Relaxed structures: IrCo3Ag3Cu

One point defect at a time was put into IrCo3Ag3Cu: Co vacancy (next to 4 Ag, 4 Co and 4 Cu); Co-on-Ag antisite (next to 4 Ag, 4 Co and 4 Ir); Cu-on-Ir antisite. The perfect cell has 32 atoms. Its lattice was held, and the atoms relaxed.

A neutral Co vacancy (next to 4 Ag, 4 Co and 4 Cu) in IrCo3Ag3Cu (P-4m2), 32-atom cell, spin-polarized, relaxed in PBEsol:
{"group": "I-4m2", "cell": {"a": 7.707, "c": 14.44}, "sites": [["Ag", "2c", 0, 0.5, 0.25], ["Ag", "2d", 0, 0.5, 0.75], ["Ag", "4e", 0, 0, 0.2487], ["Ag", "8i", 0, 0.2314, 0.892], ["Ag", "8i", 0, 0.2471, 0.3824], ["Co", "2b", 0, 0, 0.5], ["Co", "4f", 0, 0.5, 0.5009], ["Co", "8i", 0, 0.2552, 0.6179], ["Co", "8i", 0, 0.2623, 0.1213], ["Cu", "8g", 0.2435, 0.2435, 0.5], ["Ir", "8h", 0.2471, 0.2529, 0.75]]}

A neutral Co-on-Ag antisite (next to 4 Ag, 4 Co and 4 Ir) in IrCo3Ag3Cu (P-4m2), 32-atom cell, spin-polarized, relaxed in PBEsol:
{"group": "I-4m2", "cell": {"a": 7.707, "c": 14.44}, "sites": [["Ag", "2d", 0, 0.5, 0.75], ["Ag", "4e", 0, 0, 0.254], ["Ag", "8i", 0, 0.2457, 0.8807], ["Ag", "8i", 0, 0.2551, 0.3856], ["Co", "2a", 0, 0, 0], ["Co", "2b", 0, 0, 0.5], ["Co", "2c", 0, 0.5, 0.25], ["Co", "4f", 0, 0.5, 0.505], ["Co", "8i", 0, 0.2509, 0.6159], ["Co", "8i", 0, 0.2578, 0.123], ["Cu", "8g", 0.2462, 0.2462, 0], ["Ir", "8h", 0.2404, 0.2596, 0.25]]}

A neutral Cu-on-Ir antisite in IrCo3Ag3Cu (P-4m2), 32-atom cell, spin-polarized, relaxed in PBEsol:
{"group": "I-4m2", "cell": {"a": 7.707, "c": 14.44}, "sites": [["Ag", "8h", 0.2453, 0.2547, 0.75], ["Ag", "8i", 0, 0.2512, 0.1169], ["Ag", "8i", 0, 0.2565, 0.6174], ["Co", "8g", 0.2496, 0.2496, 0.5], ["Co", "8i", 0, 0.2422, 0.8878], ["Co", "8i", 0, 0.2483, 0.3807], ["Cu", "2a", 0, 0, 0], ["Cu", "2b", 0, 0, 0.5], ["Cu", "2d", 0, 0.5, 0.75], ["Cu", "4f", 0, 0.5, 0.0009], ["Ir", "2c", 0, 0.5, 0.25], ["Ir", "4e", 0, 0, 0.2505]]}
